Relaxed structures: Mg3CdZn2S6

In Mg3CdZn2S6, every S atom was replaced by Se or Te. Each began in the structure of Mg3CdZn2S6, and the atoms and the lattice relaxed within its symmetry.

Mg3CdZn2S6 (P3m1), relaxed in PBEsol (VASP):
{"group": "P3m1", "cell": {"a": 3.944, "c": 19.393}, "sites": [["Cd", "1a", 0, 0, 0.0025], ["Mg", "1a", 0, 0, 0.4997], ["Mg", "1b", "1/3", "2/3", 0.1744], ["Mg", "1b", "1/3", "2/3", 0.8249], ["S", "1a", 0, 0, 0.1319], ["S", "1a", 0, 0, 0.6261], ["S", "1b", "1/3", "2/3", 0.3007], ["S", "1b", "1/3", "2/3", 0.9507], ["S", "1c", "2/3", "1/3", 0.4569], ["S", "1c", "2/3", "1/3", 0.7824], ["Zn", "1c", "2/3", "1/3", 0.3372], ["Zn", "1c", "2/3", "1/3", 0.6626]]}

Mg3CdZn2Se6 (P3m1), relaxed in PBEsol (VASP):
{"group": "P3m1", "cell": {"a": 4.14, "c": 20.381}, "sites": [["Cd", "1a", 0, 0, 0.0023], ["Mg", "1a", 0, 0, 0.4998], ["Mg", "1b", "1/3", "2/3", 0.1737], ["Mg", "1b", "1/3", "2/3", 0.8257], ["Se", "1a", 0, 0, 0.1309], ["Se", "1a", 0, 0, 0.6264], ["Se", "1b", "1/3", "2/3", 0.3002], ["Se", "1b", "1/3", "2/3", 0.9517], ["Se", "1c", "2/3", "1/3", 0.4567], ["Se", "1c", "2/3", "1/3", 0.7828], ["Zn", "1c", "2/3", "1/3", 0.3368], ["Zn", "1c", "2/3", "1/3", 0.6629]]}

Mg3CdZn2Te6 (P3m1), relaxed in PBEsol (VASP):
{"group": "P3m1", "cell": {"a": 4.462, "c": 22.049}, "sites": [["Cd", "1a", 0, 0, 0.0017], ["Mg", "1a", 0, 0, 0.5003], ["Mg", "1b", "1/3", "2/3", 0.173], ["Mg", "1b", "1/3", "2/3", 0.8276], ["Te", "1a", 0, 0, 0.1287], ["Te", "1a", 0, 0, 0.6273], ["Te", "1b", "1/3", "2/3", 0.2997], ["Te", "1b", "1/3", "2/3", 0.9538], ["Te", "1c", "2/3", "1/3", 0.4554], ["Te", "1c", "2/3", "1/3", 0.783], ["Zn", "1c", "2/3", "1/3", 0.3359], ["Zn", "1c", "2/3", "1/3", 0.6635]]}

Mg3CdZn2Se6 (P3m1), held on the lattice of Mg3CdZn2S6, relaxed in PBEsol (VASP):
{"group": "P3m1", "cell": {"a": 3.944, "c": 19.393}, "sites": [["Cd", "1a", 0, 0, 0.0039], ["Mg", "1a", 0, 0, 0.5], ["Mg", "1b", "1/3", "2/3", 0.1749], ["Mg", "1b", "1/3", "2/3", 0.825], ["Se", "1a", 0, 0, 0.1327], ["Se", "1a", 0, 0, 0.6261], ["Se", "1b", "1/3", "2/3", 0.3008], ["Se", "1b", "1/3", "2/3", 0.9502], ["Se", "1c", "2/3", "1/3", 0.4569], ["Se", "1c", "2/3", "1/3", 0.7823], ["Zn", "1c", "2/3", "1/3", 0.3359], ["Zn", "1c", "2/3", "1/3", 0.6613]]}
